Relaxed structures: CaY2SnO6

Biaxial strain was applied to CaY2SnO6 in the (10-10) plane. Positive strain is tensile. The atoms and the rest of the lattice relaxed, so that the only stress is the imposed one.

CaY2SnO6 (R3), relaxed in r2SCAN+rVV10 (our DFT code):
{"group": "R3", "cell": {"a": 5.668, "c": 14.833}, "sites": [["Ca", "3a", 0, 0, 0.9993], ["O", "9b", 0.0013, 0.7215, 0.3938], ["O", "9b", 0.0381, 0.339, 0.5539], ["Sn", "3a", 0, 0, 0.4886], ["Y", "3a", 0, 0, 0.277], ["Y", "3a", 0, 0, 0.7804]]}

CaY2SnO6 (R3), relaxed in LDA (SIESTA):
{"group": "R3", "cell": {"a": 5.641, "c": 14.67}, "sites": [["Ca", "3a", 0, 0, 0.9996], ["O", "9b", 0.0127, 0.3741, 0.7788], ["O", "9b", 0.0551, 0.67, 0.2742], ["Sn", "3a", 0, 0, 0.5097], ["Y", "3a", 0, 0, 0.2204], ["Y", "3a", 0, 0, 0.723]]}

CaY2SnO6 (R3), +1.5% biaxial strain in the (10-10) plane, relaxed in HSE06 (our DFT code):
10
Lattice="-5.0548 -2.875 1.6078 -5.0548 2.8743 1.6065 -5.063 0.0007 -3.2394" pbc="T T T"
O -8.382 1.071 -1.486
O -5.981 -0.832 -1.359
O -8.378 -1.831 -0.169
Y -11.886 0.007 -0.007
Sn -7.394 -0.002 -0.019
Y -4.237 -0.007 0.002
O -5.972 1.588 -0.04
O -5.972 -0.781 1.36
Ca -5.056 -2.866 1.592
O -8.381 0.779 1.621

CaY2SnO6 (R3), +1.5% biaxial strain in the (10-10) plane, relaxed in PBEsol (our DFT code):
10
Lattice="-5.0225 -2.8726 1.6068 -5.0225 2.872 1.6057 -5.0294 0.0007 -3.2337" pbc="T T T"
O -8.342 1.091 -1.487
O -5.934 -0.832 -1.362
O -8.338 -1.843 -0.179
Y -11.793 0.007 -0.003
Sn -7.358 -0.002 -0.017
Y -4.202 -0.008 0.003
O -5.924 1.591 -0.035
O -5.925 -0.788 1.363
O -8.34 0.776 1.639
Ca -10.042 0.008 3.198

CaY2SnO6 (R3), +1.5% biaxial strain in the (10-10) plane, relaxed in r2SCAN (our DFT code):
10
Lattice="-5.0447 -2.8819 1.6121 -5.0447 2.8813 1.611 -5.0519 0.0006 -3.2451" pbc="T T T"
O -8.375 1.084 -1.481
O -5.97 -0.827 -1.366
O -8.37 -1.834 -0.177
Y -11.846 0.007 -0.004
Sn -7.384 -0.002 -0.017
Y -4.217 -0.008 0.002
O -5.96 1.592 -0.029
O -5.96 -0.793 1.361
O -8.372 0.773 1.631
Ca -10.081 0.008 3.208

CaY2SnO6 (R3), +1.5% biaxial strain in the (10-10) plane, relaxed in r2SCAN+rVV10 (our DFT code):
10
Lattice="-5.0164 -2.8766 1.6101 -5.0164 2.8761 1.609 -5.0223 0.0006 -3.2375" pbc="T T T"
O -8.332 1.088 -1.474
O -5.936 -0.822 -1.365
O -8.328 -1.831 -0.18
Y -11.769 0.007 -0.001
Sn -7.346 -0.002 -0.016
Y -4.187 -0.009 0.003
O -5.925 1.588 -0.023
O -5.926 -0.796 1.358
O -8.33 0.768 1.631
Ca -10.021 0.008 3.205

CaY2SnO6 (R3), +1.5% biaxial strain in the (10-10) plane, relaxed in LDA (SIESTA):
10
Lattice="-4.9613 -2.8633 1.6022 -4.9613 2.8627 1.6011 -4.967 0.0006 -3.2213" pbc="T T T"
O -8.251 1.113 -1.487
O -5.851 -0.829 -1.356
O -8.248 -1.855 -0.193
Y -11.628 0.007 -0.001
Sn -7.29 -0.002 -0.016
Y -4.142 -0.009 0.003
O -5.84 1.585 -0.032
O -5.843 -0.789 1.359
Ca -4.963 -2.855 1.588
O -8.248 0.771 1.658

CaY2SnO6 (R3), +3% biaxial strain in the (10-10) plane, relaxed in HSE06 (our DFT code):
10
Lattice="-5.1258 -2.9179 1.5783 -5.1258 2.9164 1.5757 -5.1451 0.0015 -3.2143" pbc="T T T"
O -8.496 1.081 -1.494
O -6.077 -0.857 -1.364
O -8.49 -1.85 -0.17
O -6.059 1.597 -0.063
Y -12.082 0.012 -0.022
Sn -7.492 -0.003 -0.043
Y -4.312 -0.011 0.001
O -6.057 -0.787 1.337
Ca -5.134 -2.899 1.547
O -8.494 0.798 1.584

CaY2SnO6 (R3), +3% biaxial strain in the (10-10) plane, relaxed in PBEsol (our DFT code):
10
Lattice="-5.0935 -2.9155 1.5784 -5.0935 2.914 1.5757 -5.1099 0.0015 -3.2053" pbc="T T T"
O -8.456 1.105 -1.493
O -6.029 -0.858 -1.365
O -8.452 -1.861 -0.177
O -6.009 1.599 -0.056
Y -11.988 0.012 -0.014
Sn -7.455 -0.003 -0.039
Y -4.278 -0.014 0.004
O -6.01 -0.797 1.342
O -8.453 0.798 1.603
Ca -10.187 0.016 3.124

CaY2SnO6 (R3), +3% biaxial strain in the (10-10) plane, relaxed in r2SCAN (our DFT code):
10
Lattice="-5.1161 -2.9249 1.5838 -5.1161 2.9235 1.5812 -5.1328 0.0014 -3.2173" pbc="T T T"
O -8.489 1.097 -1.487
O -6.066 -0.852 -1.37
O -8.483 -1.853 -0.176
O -6.046 1.601 -0.05
Y -12.042 0.013 -0.015
Sn -7.482 -0.003 -0.039
Y -4.293 -0.013 0.003
O -6.046 -0.8 1.34
O -8.486 0.793 1.595
Ca -10.227 0.016 3.135

CaY2SnO6 (R3), +3% biaxial strain in the (10-10) plane, relaxed in r2SCAN+rVV10 (our DFT code):
10
Lattice="-5.0876 -2.9195 1.5822 -5.0876 2.9182 1.5798 -5.1023 0.0014 -3.2082" pbc="T T T"
O -8.447 1.103 -1.478
O -6.031 -0.846 -1.367
O -8.44 -1.849 -0.178
Y -11.964 0.013 -0.01
Sn -7.444 -0.003 -0.036
Y -4.263 -0.015 0.005
O -6.01 1.597 -0.043
O -6.011 -0.804 1.338
O -8.442 0.789 1.596
Ca -10.166 0.015 3.133

CaY2SnO6 (R3), +3% biaxial strain in the (10-10) plane, relaxed in LDA (SIESTA):
10
Lattice="-5.0321 -2.906 1.5751 -5.0321 2.9046 1.5727 -5.0454 0.0014 -3.1899" pbc="T T T"
O -8.366 1.131 -1.489
O -5.944 -0.855 -1.356
O -8.361 -1.872 -0.189
O -5.924 1.593 -0.05
Y -11.82 0.012 -0.007
Sn -7.386 -0.003 -0.035
Y -4.218 -0.015 0.005
O -5.928 -0.801 1.341
O -8.359 0.794 1.623
Ca -10.065 0.015 3.12

CaY2SnO6 (R3), +4.5% biaxial strain in the (10-10) plane, relaxed in HSE06 (our DFT code):
10
Lattice="-5.1957 -2.9607 1.5467 -5.1958 2.9585 1.5428 -5.2296 0.0022 -3.1955" pbc="T T T"
O -8.608 1.086 -1.511
O -6.175 -0.88 -1.376
O -8.6 -1.87 -0.174
Sn -7.589 -0.005 -0.071
O -6.147 1.61 -0.091
Y -12.279 0.017 -0.046
Y -4.385 -0.012 -0.001
O -6.141 -0.789 1.31
Ca -5.217 -2.93 1.497
O -8.607 0.813 1.545

CaY2SnO6 (R3), +4.5% biaxial strain in the (10-10) plane, relaxed in PBEsol (our DFT code):
10
Lattice="-5.1635 -2.9584 1.5476 -5.1635 2.956 1.5434 -5.193 0.0023 -3.183" pbc="T T T"
O -8.569 1.115 -1.506
O -6.126 -0.882 -1.374
O -8.563 -1.882 -0.179
Sn -7.551 -0.004 -0.066
O -6.095 1.611 -0.082
Y -12.185 0.018 -0.033
Y -4.351 -0.016 0.002
O -6.094 -0.801 1.317
Ca -5.172 -2.931 1.501
O -8.565 0.815 1.564

CaY2SnO6 (R3), +4.5% biaxial strain in the (10-10) plane, relaxed in r2SCAN (our DFT code):
10
Lattice="-5.1864 -2.9679 1.5536 -5.1864 2.9657 1.5497 -5.216 0.0022 -3.1954" pbc="T T T"
O -8.602 1.106 -1.5
O -6.163 -0.876 -1.379
O -8.594 -1.873 -0.178
Sn -7.579 -0.004 -0.065
O -6.133 1.612 -0.076
Y -12.239 0.018 -0.034
Y -4.367 -0.015 0.002
O -6.13 -0.804 1.316
Ca -5.191 -2.94 1.507
O -8.598 0.81 1.557

CaY2SnO6 (R3), +4.5% biaxial strain in the (10-10) plane, relaxed in r2SCAN+rVV10 (our DFT code):
10
Lattice="-5.1579 -2.9625 1.5529 -5.1579 2.9603 1.5492 -5.1842 0.0021 -3.1842" pbc="T T T"
O -8.56 1.113 -1.488
O -6.127 -0.871 -1.375
O -8.552 -1.868 -0.178
Sn -7.54 -0.004 -0.061
O -6.096 1.607 -0.067
Y -12.16 0.018 -0.025
Y -4.338 -0.018 0.005
O -6.095 -0.81 1.316
O -8.554 0.807 1.559
Ca -10.313 0.024 3.057

CaY2SnO6 (R3), +4.5% biaxial strain in the (10-10) plane, relaxed in LDA (SIESTA):
10
Lattice="-5.1018 -2.9487 1.546 -5.1018 2.9465 1.5421 -5.126 0.0022 -3.1639" pbc="T T T"
O -8.48 1.146 -1.497
O -6.039 -0.881 -1.362
O -8.473 -1.892 -0.189
Sn -7.482 -0.004 -0.06
O -6.008 1.602 -0.073
Y -12.013 0.017 -0.02
Y -4.293 -0.018 0.006
O -6.012 -0.809 1.318
O -8.471 0.814 1.586
Ca -10.206 0.022 3.046

CaY2SnO6 (R3), +4.5% biaxial strain in the (10-10) plane, other dimensions held, relaxed in HSE06 (our DFT code):
10
Lattice="-5.207 -2.9596 1.6352 -5.207 2.9596 1.6352 -5.207 0 -3.2703" pbc="T T T"
O -8.588 1.067 -1.506
O -6.162 -0.876 -1.35
O -8.585 -1.888 -0.124
O -6.147 1.621 -0.058
Y -12.282 0.012 0.018
Sn -7.591 -0.004 -0.009
Y -4.388 -0.002 0.015
O -6.149 -0.765 1.397
Ca -5.262 -2.939 1.609
O -8.604 0.816 1.644

CaY2SnO6 (R3), +4.5% biaxial strain in the (10-10) plane, other dimensions held, relaxed in PBEsol (our DFT code):
10
Lattice="-5.1733 -2.9572 1.6338 -5.1733 2.9572 1.6338 -5.1733 0 -3.2676" pbc="T T T"
O -8.55 1.092 -1.513
O -6.114 -0.878 -1.356
O -8.547 -1.903 -0.136
O -6.097 1.625 -0.056
Y -12.187 0.012 0.019
Sn -7.554 -0.003 -0.01
Y -4.355 -0.005 0.014
O -6.1 -0.773 1.4
Ca -5.212 -2.939 1.609
O -8.564 0.817 1.662

CaY2SnO6 (R3), +4.5% biaxial strain in the (10-10) plane, other dimensions held, relaxed in r2SCAN (our DFT code):
10
Lattice="-5.1963 -2.9668 1.6391 -5.1963 2.9668 1.6391 -5.1963 0 -3.2782" pbc="T T T"
O -8.584 1.084 -1.505
O -6.151 -0.872 -1.359
O -8.579 -1.893 -0.135
Y -12.241 0.012 0.018
Sn -7.582 -0.003 -0.01
Y -4.37 -0.005 0.015
O -6.134 1.625 -0.05
O -6.137 -0.778 1.398
Ca -5.231 -2.949 1.614
O -8.597 0.812 1.653

CaY2SnO6 (R3), +4.5% biaxial strain in the (10-10) plane, other dimensions held, relaxed in r2SCAN+rVV10 (our DFT code):
10
Lattice="-5.1667 -2.9614 1.6361 -5.1667 2.9614 1.6361 -5.1667 0 -3.2722" pbc="T T T"
O -8.542 1.09 -1.499
O -6.116 -0.867 -1.36
O -8.537 -1.888 -0.141
Y -12.161 0.012 0.019
Sn -7.544 -0.003 -0.01
Y -4.341 -0.006 0.014
O -6.099 1.621 -0.045
O -6.101 -0.782 1.393
Ca -5.192 -2.945 1.612
O -8.554 0.807 1.652

CaY2SnO6 (R3), +4.5% biaxial strain in the (10-10) plane, other dimensions held, relaxed in LDA (SIESTA):
10
Lattice="-5.1099 -2.9476 1.6285 -5.1099 2.9476 1.6285 -5.1099 0 -3.2571" pbc="T T T"
O -8.462 1.12 -1.515
O -6.029 -0.875 -1.353
O -8.457 -1.915 -0.155
O -6.011 1.619 -0.054
Y -12.014 0.011 0.019
Sn -7.486 -0.003 -0.01
Y -4.299 -0.007 0.014
O -6.016 -0.778 1.396
Ca -5.136 -2.932 1.606
O -8.472 0.812 1.681
